Crystal record: MgLa2Zn4Si3 (P-4m2)

The starting structure is a calculated one from the Alexandria database (agm004521643).

Method
Structure relaxed by r2SCAN in our DFT code. Also run on that structure: LDA+SOC (GPAW). Relaxed separately: PBEsol (our DFT code) and the machine-learned potential MACE-MPA-0.

Computing times, on virtual CPUs of a shared AMD EPYC server
Method | k-points | One run
r2SCAN (our DFT code) | 7×7×3 | 45 s on 1 CPU
r2SCAN (VASP) | 7×7×3 | not given
PBEsol (our DFT code) | 7×7×3 | 46 s on 1 CPU
LDA+SOC (GPAW) | 7×7×3 | not given
r2SCAN+SOC (our DFT code) | 7×7×3 | 2.2 min on 1 CPU
r2SCAN-L (VASP) | 7×7×3 | not given
OFR2 (VASP) | 7×7×3 | not given
HSE06 (our DFT code) | 7×7×3 | 89 s on 4 CPUs
MACE-MPA-0 | n/a | under 1 s on 1 CPU
One run is the wall time to compute the 10-atom cell from scratch, at fixed geometry with those k-points, plus any analysis of its bands, orbitals and charges, which differs between methods.

The density of states is a broadened average over interpolated bands, and can be 20% or more from the value at the Fermi level itself.

Structure
Tetragonal, P-4m2 (No. 115), with a = 4.248 Å, c = 10.653 Å
Mg 1a (0, 0, 0)
Si 1b (1/2, 1/2, 0), 2g (0, 1/2, 0.3688)
Zn 1c (1/2, 1/2, 1/2), 1d (0, 0, 1/2), 2g (0, 1/2, 0.1411)
La 2g (1/2, 0, 0.2600)

Properties
Formation energy (eV/atom): r2SCAN gives −0.457, PBEsol gives −0.445, MACE-MPA-0 gives −0.422
Bulk modulus (GPa): PBEsol gives 84, MACE-MPA-0 gives 73
Density of states within 0.4 eV of E_F (states/eV per atom): r2SCAN gives 0.30, PBEsol gives 0.34, LDA+SOC gives 0.35
Shear modulus (GPa): PBEsol gives 52, MACE-MPA-0 gives 42

Stability
At 0 K, PBEsol finds no imaginary vibration at the zone centre.